Orthorhombic ScAlTe3 from first principles

ScAlTe3 was built from Al2Te3 (I41md) by making a 1 + 1 superlattice of Al and Sc (001) planes.

How was it computed?
VASP relaxed the cell in HSE06, with PBE PAW potentials (Al, Sc_sv, Te_GW), a 450 eV cutoff, Gaussian smearing of 0.02 eV, 25% exact exchange screened at 0.2 1/Å, and energies, forces and stresses corrected to twice the k-points along each axis by r2SCAN's change. A copy was also relaxed with r2SCAN (VASP) and the machine-learned potential SevenNet-0.

Computing times, on virtual CPUs of a shared Intel Xeon server
Method | k-points | One run
HSE06 (VASP) | 2×2×2 | 5.9 min on 4 CPUs
r2SCAN (VASP) | 4×4×4 | 4.4 min on 2 CPUs
MS1 (VASP) | 4×4×4 | 4.6 min on 2 CPUs
mBJ (VASP) | 4×4×4 | 31 min on 1 CPU
DD-PBE0 (VASP) | 2×2×2 | 6.1 min on 2 CPUs
SevenNet-0 | n/a | under 1 s on 1 CPU
One run is the wall time to compute the 10-atom cell from scratch, at fixed geometry with those k-points, plus any analysis of its bands, orbitals and charges, which differs between methods. One run of DD-PBE0 (VASP) leaves out the run for its permittivity. Semilocal runs correct the energies, forces and stresses of HSE06 (VASP) for a coarse k-mesh, and a single run's time leaves them out.

Spin-orbit coupling is left out of the properties listed below, though the crystal holds Te. The HSE06 k-mesh is coarse, which can put its gap about 0.05 eV off.

What does the calculation predict?
Method | Band gap (eV) | Formation energy (eV/atom) | Volume per atom (Å³)
HSE06 | 2.20 | −0.824 | 39.64
r2SCAN | 1.68 | −0.807 | 39.44
SevenNet-0 | n/a | −0.741 | 40.26

In HSE06 the valence edge is mainly Te p; the conduction edge is mainly Sc d.

What is known of its stability?
At 0 K, SevenNet-0 finds a vibration that is very soft or unstable.

Where are the atoms?
data_ScAlTe3
_symmetry_space_group_name_H-M 'Imm2'
_symmetry_Int_Tables_number 44
_cell_length_a 7.774
_cell_length_b 8.21
_cell_length_c 12.421
_cell_angle_alpha 90
_cell_angle_beta 90
_cell_angle_gamma 90
loop_
_atom_site_label
_atom_site_fract_x
_atom_site_fract_y
_atom_site_fract_z
Sc1 0 0.2343 0.9942
Al1 0.276 0 0.7547
Te1 0 0 0.6382
Te2 0.5 0 0.363
Te3 0 0.2569 0.2225
Te4 0.2621 0 0.9675

Sc has 4 Te at 2.72 to 2.84 Å; Al has 4 Te at 2.59 to 2.68 Å.